Relaxed structures: Au8In

Films of Au8In with (100) faces were cut to different thicknesses. Each has the bulk's composition, and bare surfaces. Indices refer to the conventional cell of the ordered crystal (C2/m). On the cubic axes of the simpler crystal in which In and Au aren't told apart, (100) is of the type {110}. The in-plane lattice was held at the bulk's, and all atoms relaxed.

The (100) surface of Au8In (C2/m), 4.3 Å film, relaxed in PBEsol:
9
Lattice="4.1836 0 0 0 8.6935 0 0 0 15.8811" pbc="T T F"
Au 4.168 2.904 6.54
Au 4.168 5.789 6.54
Au 4.168 0 6.571
Au 2.076 1.433 7.941
In 2.076 4.347 7.941
Au 2.076 7.26 7.941
Au 4.168 0 9.31
Au 4.168 2.904 9.341
Au 4.168 5.789 9.341

The (100) surface of Au8In (C2/m), 4.3 Å film, relaxed in r2SCAN:
9
Lattice="4.2282 0 0 0 8.7787 0 0 0 15.8811" pbc="T T F"
Au 4.213 2.946 6.523
Au 4.213 5.833 6.523
Au 4.213 0 6.559
Au 2.099 1.452 7.941
In 2.099 4.389 7.941
Au 2.099 7.327 7.941
Au 4.213 0 9.322
Au 4.213 2.946 9.358
Au 4.213 5.833 9.358

The (100) surface of Au8In (C2/m), 8.6 Å film, relaxed in PBEsol:
18
Lattice="4.1836 0 0 0 8.6935 0 0 0 20.1892" pbc="T T F"
Au 4.161 2.843 6.613
Au 4.161 5.85 6.613
Au 4.161 0 6.744
In 2.069 4.347 7.619
Au 2.069 1.446 7.881
Au 2.069 7.248 7.881
Au 4.161 2.883 9.439
Au 4.161 5.81 9.439
Au 4.161 0 9.594
Au 2.069 4.347 10.595
Au 2.069 1.464 10.75
Au 2.069 7.23 10.75
Au 4.16 2.901 12.308
Au 4.16 5.792 12.308
In 4.16 0 12.57
Au 2.069 4.347 13.445
Au 2.069 1.504 13.576
Au 2.069 7.19 13.576

The (100) surface of Au8In (C2/m), 8.6 Å film, relaxed in r2SCAN:
18
Lattice="4.2282 0 0 0 8.7787 0 0 0 20.1892" pbc="T T F"
Au 4.205 2.86 6.567
Au 4.205 5.919 6.567
Au 4.205 0 6.796
In 2.091 4.389 7.457
Au 2.091 1.481 7.848
Au 2.091 7.297 7.848
Au 4.205 2.887 9.43
Au 4.205 5.891 9.43
Au 4.205 0 9.726
Au 2.091 4.389 10.464
Au 2.091 1.502 10.759
Au 2.091 7.277 10.759
Au 4.205 2.908 12.341
Au 4.205 5.87 12.341
In 4.205 0 12.732
Au 2.091 4.389 13.393
Au 2.091 1.529 13.622
Au 2.091 7.249 13.622

The (100) surface of Au8In (C2/m), 12.9 Å film, relaxed in PBEsol:
27
Lattice="4.1836 0 0 0 8.6935 0 0 0 24.4973" pbc="T T F"
Au 4.154 2.852 6.619
Au 4.154 5.842 6.619
Au 4.154 0 6.654
In 2.062 4.347 7.664
Au 2.062 1.439 7.886
Au 2.062 7.254 7.886
Au 4.153 0 9.439
Au 4.153 2.906 9.432
Au 4.153 5.787 9.432
Au 2.061 1.458 10.801
Au 2.061 4.347 10.756
Au 2.061 7.235 10.801
In 4.153 0 12.249
Au 4.153 2.914 12.249
Au 4.153 5.78 12.249
Au 2.061 1.458 13.697
Au 2.061 4.347 13.741
Au 2.061 7.235 13.697
Au 4.153 0 15.058
Au 4.153 2.906 15.066
Au 4.153 5.787 15.066
Au 2.061 1.439 16.612
Au 2.061 7.254 16.612
In 2.061 4.347 16.833
Au 4.152 0 17.843
Au 4.152 2.852 17.879
Au 4.152 5.842 17.879

The (100) surface of Au8In (C2/m), 12.9 Å film, relaxed in r2SCAN:
27
Lattice="4.2282 0 0 0 8.7787 0 0 0 24.4973" pbc="T T F"
Au 4.198 0 6.623
Au 4.199 2.874 6.583
Au 4.199 5.905 6.583
In 2.084 4.389 7.561
Au 2.084 1.461 7.845
Au 2.084 7.318 7.845
Au 4.197 0 9.429
Au 4.196 2.936 9.421
Au 4.196 5.842 9.421
Au 2.082 4.389 10.72
Au 2.083 1.471 10.794
Au 2.083 7.308 10.794
In 4.197 0 12.249
Au 4.197 2.947 12.249
Au 4.197 5.832 12.249
Au 2.084 1.471 13.703
Au 2.084 7.308 13.703
Au 2.084 4.389 13.777
Au 4.197 0 15.068
Au 4.198 2.936 15.076
Au 4.198 5.842 15.076
Au 2.082 1.461 16.653
Au 2.082 7.318 16.653
In 2.082 4.389 16.937
Au 4.196 0 17.874
Au 4.196 2.874 17.914
Au 4.196 5.905 17.914

The (100) surface of Au8In (C2/m), 17.2 Å film, relaxed in PBEsol:
36
Lattice="4.1836 0 0 0 8.6935 0 0 0 28.8054" pbc="T T F"
Au 4.148 2.847 6.615
Au 4.148 5.847 6.615
Au 4.148 0 6.67
In 2.056 4.347 7.637
Au 2.056 1.443 7.89
Au 2.056 7.25 7.89
Au 4.147 2.898 9.436
Au 4.147 5.796 9.436
Au 4.147 0 9.456
Au 2.055 4.347 10.696
Au 2.055 1.457 10.798
Au 2.055 7.237 10.798
In 4.146 0 12.287
Au 4.146 2.91 12.268
Au 4.146 5.784 12.268
Au 2.054 4.347 13.62
Au 2.054 1.448 13.673
Au 2.054 7.245 13.673
Au 4.145 2.898 15.132
Au 4.145 5.795 15.132
Au 4.145 0 15.186
Au 2.053 1.437 16.537
In 2.053 4.347 16.518
Au 2.053 7.257 16.537
Au 4.144 2.89 18.007
Au 4.144 5.804 18.007
Au 4.144 0 18.11
Au 2.052 4.347 19.35
Au 2.052 1.449 19.369
Au 2.052 7.244 19.369
Au 4.143 2.904 20.916
Au 4.143 5.79 20.916
In 4.142 0 21.169
Au 2.05 4.347 22.136
Au 2.05 1.5 22.19
Au 2.05 7.194 22.19

The (100) surface of Au8In (C2/m), 17.2 Å film, relaxed in r2SCAN:
36
Lattice="4.2282 0 0 0 8.7787 0 0 0 28.8054" pbc="T T F"
Au 4.195 0 6.617
Au 4.195 2.867 6.551
Au 4.195 5.911 6.551
In 2.081 4.389 7.497
Au 2.08 1.467 7.825
Au 2.08 7.311 7.825
Au 4.192 0 9.431
Au 4.191 2.926 9.405
Au 4.191 5.853 9.405
Au 2.076 4.389 10.631
Au 2.076 1.469 10.77
Au 2.076 7.31 10.77
In 4.19 0 12.28
Au 4.19 2.937 12.259
Au 4.19 5.842 12.259
Au 2.075 4.389 13.601
Au 2.076 1.458 13.662
Au 2.076 7.321 13.662
Au 4.189 2.931 15.143
Au 4.189 5.847 15.143
Au 4.189 0 15.205
Au 2.075 1.452 16.547
In 2.075 4.389 16.525
Au 2.075 7.326 16.547
Au 4.188 2.92 18.035
Au 4.188 5.858 18.035
Au 4.189 0 18.174
Au 2.074 1.464 19.4
Au 2.073 4.389 19.374
Au 2.074 7.315 19.4
Au 4.185 2.922 20.98
Au 4.185 5.857 20.98
In 4.184 0 21.309
Au 2.07 4.389 22.189
Au 2.07 1.522 22.254
Au 2.07 7.257 22.254
